Relaxed structures: Cu2CdSiS4

Biaxial strain was applied to Cu2CdSiS4 in the (010) plane. Positive strain is tensile. The atoms and the rest of the lattice relaxed, so that the only stress is the imposed one.

Cu2CdSiS4 (Pmn21), relaxed in PBEsol (GPAW):
{"group": "Pmn2_1", "cell": {"a": 7.552, "b": 6.408, "c": 6.206}, "sites": [["Cd", "2a", 0, 0.6517, 0.5029], ["Cu", "4b", 0.2482, 0.8253, 0.9998], ["S", "2a", 0, 0.2915, 0.661], ["S", "2a", 0, 0.6448, 0.0977], ["S", "4b", 0.2264, 0.1581, 0.1353], ["Si", "2a", 0, 0.3202, 0.007]]}

Cu2CdSiS4 (Pmn21), -0.75% biaxial strain in the (010) plane, relaxed in HSE06 (VASP):
{"group": "Pmn2_1", "cell": {"a": 7.584, "b": 6.549, "c": 6.22}, "sites": [["Cd", "2a", 0, 0.6513, 0.5065], ["Cu", "4b", 0.2468, 0.8239, 0.0005], ["S", "2a", 0, 0.2954, 0.6649], ["S", "2a", 0, 0.6322, 0.0984], ["S", "4b", 0.2236, 0.1597, 0.1306], ["Si", "2a", 0, 0.3181, 0.0067]]}

Cu2CdSiS4 (Pmn21), -0.75% biaxial strain in the (010) plane, relaxed in PBEsol (GPAW):
{"group": "Pmn2_1", "cell": {"a": 7.495, "b": 6.458, "c": 6.159}, "sites": [["Cd", "2a", 0, 0.651, 0.5048], ["Cu", "4b", 0.2469, 0.8258, 0.0003], ["S", "2a", 0, 0.2928, 0.6593], ["S", "2a", 0, 0.6415, 0.0979], ["S", "4b", 0.227, 0.1561, 0.1345], ["Si", "2a", 0, 0.3194, 0.0071]]}

Cu2CdSiS4 (Pmn21), -0.75% biaxial strain in the (010) plane, relaxed in r2SCAN (VASP):
{"group": "Pmn2_1", "cell": {"a": 7.556, "b": 6.488, "c": 6.192}, "sites": [["Cd", "2a", 0, 0.6521, 0.5048], ["Cu", "4b", 0.247, 0.8253, 0.0007], ["S", "2a", 0, 0.2917, 0.6626], ["S", "2a", 0, 0.6373, 0.0953], ["S", "4b", 0.2241, 0.1576, 0.134], ["Si", "2a", 0, 0.3179, 0.0066]]}

Cu2CdSiS4 (Pmn21), +0.75% biaxial strain in the (010) plane, relaxed in HSE06 (VASP):
{"group": "Pmn2_1", "cell": {"a": 7.698, "b": 6.458, "c": 6.314}, "sites": [["Cd", "2a", 0, 0.6522, 0.503], ["Cu", "4b", 0.2489, 0.8236, 0.9997], ["S", "2a", 0, 0.293, 0.6685], ["S", "2a", 0, 0.6386, 0.0981], ["S", "4b", 0.2223, 0.1637, 0.1317], ["Si", "2a", 0, 0.32, 0.0066]]}

Cu2CdSiS4 (Pmn21), +0.75% biaxial strain in the (010) plane, relaxed in PBEsol (GPAW):
{"group": "Pmn2_1", "cell": {"a": 7.608, "b": 6.361, "c": 6.252}, "sites": [["Cd", "2a", 0, 0.6523, 0.501], ["Cu", "4b", 0.2493, 0.8249, 0.9993], ["S", "2a", 0, 0.2902, 0.6626], ["S", "2a", 0, 0.6479, 0.0975], ["S", "4b", 0.2259, 0.16, 0.136], ["Si", "2a", 0, 0.321, 0.0069]]}

Cu2CdSiS4 (Pmn21), +0.75% biaxial strain in the (010) plane, relaxed in r2SCAN (VASP):
{"group": "Pmn2_1", "cell": {"a": 7.67, "b": 6.395, "c": 6.286}, "sites": [["Cd", "2a", 0, 0.6536, 0.5011], ["Cu", "4b", 0.2492, 0.825, 0], ["S", "2a", 0, 0.2895, 0.6659], ["S", "2a", 0, 0.6437, 0.0949], ["S", "4b", 0.2229, 0.1616, 0.1353], ["Si", "2a", 0, 0.3198, 0.0063]]}

Cu2CdSiS4 (Pmn21), +1.5% biaxial strain in the (010) plane, relaxed in HSE06 (VASP):
{"group": "Pmn2_1", "cell": {"a": 7.756, "b": 6.415, "c": 6.361}, "sites": [["Cd", "2a", 0, 0.6527, 0.5013], ["Cu", "4b", 0.2498, 0.8236, 0.9994], ["S", "2a", 0, 0.2921, 0.6702], ["S", "2a", 0, 0.6415, 0.0978], ["S", "4b", 0.2218, 0.1656, 0.1321], ["Si", "2a", 0, 0.3209, 0.0065]]}

Cu2CdSiS4 (Pmn21), +1.5% biaxial strain in the (010) plane, relaxed in PBEsol (GPAW):
{"group": "Pmn2_1", "cell": {"a": 7.665, "b": 6.315, "c": 6.299}, "sites": [["Cd", "2a", 0, 0.6528, 0.4992], ["Cu", "4b", 0.2497, 0.1753, 0.499], ["S", "2a", 0, 0.2889, 0.6643], ["S", "2a", 0, 0.651, 0.0972], ["S", "4b", 0.2254, 0.1621, 0.1367], ["Si", "2a", 0, 0.3217, 0.0067]]}

Cu2CdSiS4 (Pmn21), +1.5% biaxial strain in the (010) plane, relaxed in r2SCAN (VASP):
{"group": "Pmn2_1", "cell": {"a": 7.727, "b": 6.35, "c": 6.333}, "sites": [["Cd", "2a", 0, 0.6544, 0.4993], ["Cu", "4b", 0.2492, 0.1758, 0.4994], ["S", "2a", 0, 0.2887, 0.6678], ["S", "2a", 0, 0.6468, 0.0946], ["S", "4b", 0.2223, 0.1635, 0.1359], ["Si", "2a", 0, 0.3206, 0.0065]]}

Cu2CdSiS4 (Pmn21), +1.5% biaxial strain in the (010) plane, other dimensions held, relaxed in HSE06 (VASP):
{"group": "Pmn2_1", "cell": {"a": 7.756, "b": 6.502, "c": 6.361}, "sites": [["Cd", "2a", 0, 0.6515, 0.5028], ["Cu", "4b", 0.2491, 0.8245, 0.0001], ["S", "2a", 0, 0.2937, 0.6694], ["S", "2a", 0, 0.6379, 0.098], ["S", "4b", 0.2218, 0.165, 0.131], ["Si", "2a", 0, 0.3205, 0.0064]]}

Cu2CdSiS4 (Pmn21), +1.5% biaxial strain in the (010) plane, other dimensions held, relaxed in PBEsol (GPAW):
{"group": "Pmn2_1", "cell": {"a": 7.665, "b": 6.408, "c": 6.299}, "sites": [["Cd", "2a", 0, 0.6521, 0.501], ["Cu", "4b", 0.2494, 0.8254, 0.9997], ["S", "2a", 0, 0.2909, 0.6631], ["S", "2a", 0, 0.6471, 0.0972], ["S", "4b", 0.2253, 0.1606, 0.1356], ["Si", "2a", 0, 0.321, 0.0067]]}

Cu2CdSiS4 (Pmn21), +1.5% biaxial strain in the (010) plane, other dimensions held, relaxed in r2SCAN (VASP):
{"group": "Pmn2_1", "cell": {"a": 7.727, "b": 6.441, "c": 6.333}, "sites": [["Cd", "2a", 0, 0.653, 0.501], ["Cu", "4b", 0.2492, 0.8255, 0.0002], ["S", "2a", 0, 0.29, 0.6667], ["S", "2a", 0, 0.6428, 0.0948], ["S", "4b", 0.2223, 0.1625, 0.1348], ["Si", "2a", 0, 0.3199, 0.0062]]}
